Hexagonal Co3PtNi3 from first principles

The starting structure is a calculated one from the Alexandria database (agm003541340).

Method
Structure relaxed by r2SCAN in our DFT code. Also run on that structure: the hybrid HSE06 (our DFT code). Relaxed separately: PBEsol (our DFT code).

Computing times, on virtual CPUs of a shared AMD EPYC server
Method | k-points | One run
r2SCAN (our DFT code) | 6×6×8 | 93 s on 2 CPUs
r2SCAN (VASP) | 6×6×8 | not given
PBEsol (our DFT code) | 6×6×8 | 1.8 min on 1 CPU
r2SCAN+rVV10 (our DFT code) | 6×6×8 | 52 s on 2 CPUs
HSE06 (our DFT code) | 6×6×8 | 2 min on 16 CPUs
HSEsol (our DFT code) | 6×6×8 | 88 s on 16 CPUs
PBEsol+DMFT (w2dynamics) | 8×6×6 | not given
One run is the wall time to compute the 14-atom cell from scratch, at fixed geometry with those k-points, plus any analysis of its bands, orbitals and charges, which differs between methods. DMFT's k-points and times are for primitive cells, which can have fewer atoms, and one run covers its bands and all the iterations of its loop.

r2SCAN tends to overstate a metal's moments. HSE06 tends to make a metal's bands too wide and its moments too large, so a GGA is often nearer to measurement. The density of states is a broadened average over interpolated bands, and can be 20% or more from the value at the Fermi level itself. The spins were started parallel, and another order may lie lower.

Properties
Property | r2SCAN | HSE06 | PBEsol
Formation energy (eV/atom) | −0.042 | n/a | −0.020
Spin moment per atom (μB) | 1.20 | 1.27 | 1.09
Volume per atom (Å³) | 11.43 | n/a | 11.19
Bulk modulus (GPa) | n/a | n/a | 239
Density of states within 0.4 eV of E_F (states/eV per atom) | 0.92 | 0.37 | 1.14
Shear modulus (GPa) | n/a | n/a | 97

It has no band gap in r2SCAN, and the states at the Fermi level are mainly Ni d and Co d. It has none in HSE06 or HSEsol either. The force field EAM disagrees on the shear modulus, giving 67 GPa. Dynamical mean-field theory (PBEsol+DMFT in w2dynamics; U = 7.3 eV and J = 0.88 eV on Co d; U = 8.5 eV and J = 0.93 eV on Ni d) describes the paramagnet at 600 K. Such results depend on U and J. The paramagnet is a metal whose quasiparticles are damped, so its mass enhancement is rough. It has a mass enhancement of 2.5 and unscreened d moments of up to 1.1 μB.

Stability
At 0 K, PBEsol finds no imaginary vibration at the zone centre.

Structure
The crystal is hexagonal (P63/m). Its primitive cell in extended XYZ format, in Å:
14
Lattice="6.704 0 0 -3.352 5.8058 0 0 0 4.1112" pbc="T T T"
Co 4.313 3.072 3.083
Co -0.961 2.734 1.028
Co 1.465 3.606 1.028
Co 1.887 2.199 3.083
Co 3.856 0.534 3.083
Co -0.504 5.271 1.028
Ni -1.953 5.576 3.083
Ni 5.305 0.23 1.028
Ni 3.852 4.479 1.028
Ni -0.5 1.327 3.083
Ni 2.453 4.71 3.083
Ni 0.899 1.096 1.028
Pt 0 3.871 3.083
Pt 3.352 1.935 1.028